Relaxed structures: Hf2ZrNbN4

In Hf2ZrNbN4, every Nb atom was replaced by Ti or Ta. Each began in the structure of Hf2ZrNbN4, and the atoms and the lattice relaxed within its symmetry.

Hf2ZrNbN4 (I-4m2), relaxed in RPBE (VASP):
{"group": "I-4m2", "cell": {"a": 4.547, "c": 9.094}, "sites": [["Hf", "2b", 0, 0, 0.5], ["Hf", "2d", 0, 0.5, 0.75], ["N", "4e", 0, 0, 0.2534], ["N", "4f", 0, 0.5, 0.5046], ["Nb", "2c", 0, 0.5, 0.25], ["Zr", "2a", 0, 0, 0]]}

Hf2ZrNbN4 (I-4m2), relaxed in WC (SIESTA):
{"group": "I-4m2", "cell": {"a": 4.498, "c": 8.988}, "sites": [["Hf", "2b", 0, 0, 0.5], ["Hf", "2d", 0, 0.5, 0.75], ["N", "4e", 0, 0, 0.253], ["N", "4f", 0, 0.5, 0.5036], ["Nb", "2c", 0, 0.5, 0.25], ["Zr", "2a", 0, 0, 0]]}

Hf2ZrTiN4 (I-4m2), relaxed in WC (SIESTA):
{"group": "I-4m2", "cell": {"a": 4.471, "c": 8.921}, "sites": [["Hf", "2b", 0, 0, 0.5], ["Hf", "2d", 0, 0.5, 0.75], ["N", "4e", 0, 0, 0.2532], ["N", "4f", 0, 0.5, 0.0011], ["Ti", "2c", 0, 0.5, 0.25], ["Zr", "2a", 0, 0, 0]]}

Hf2ZrTaN4 (I-4m2), relaxed in RPBE (VASP):
{"group": "I-4m2", "cell": {"a": 4.542, "c": 9.084}, "sites": [["Hf", "2b", 0, 0, 0.5], ["Hf", "2d", 0, 0.5, 0.75], ["N", "4e", 0, 0, 0.2531], ["N", "4f", 0, 0.5, 0.5012], ["Ta", "2c", 0, 0.5, 0.25], ["Zr", "2a", 0, 0, 0]]}

Hf2ZrTaN4 (I-4m2), relaxed in r2SCAN (our DFT code):
{"group": "I-4m2", "cell": {"a": 4.506, "c": 9.012}, "sites": [["Hf", "2b", 0, 0, 0.5], ["Hf", "2d", 0, 0.5, 0.75], ["N", "4e", 0, 0, 0.253], ["N", "4f", 0, 0.5, 0.5012], ["Ta", "2c", 0, 0.5, 0.25], ["Zr", "2a", 0, 0, 0]]}

Hf2ZrTaN4 (I-4m2), relaxed in WC (SIESTA):
{"group": "I-4m2", "cell": {"a": 4.49, "c": 8.977}, "sites": [["Hf", "2b", 0, 0, 0.5], ["Hf", "2d", 0, 0.5, 0.75], ["N", "4e", 0, 0, 0.2528], ["N", "4f", 0, 0.5, 0.5003], ["Ta", "2c", 0, 0.5, 0.25], ["Zr", "2a", 0, 0, 0]]}
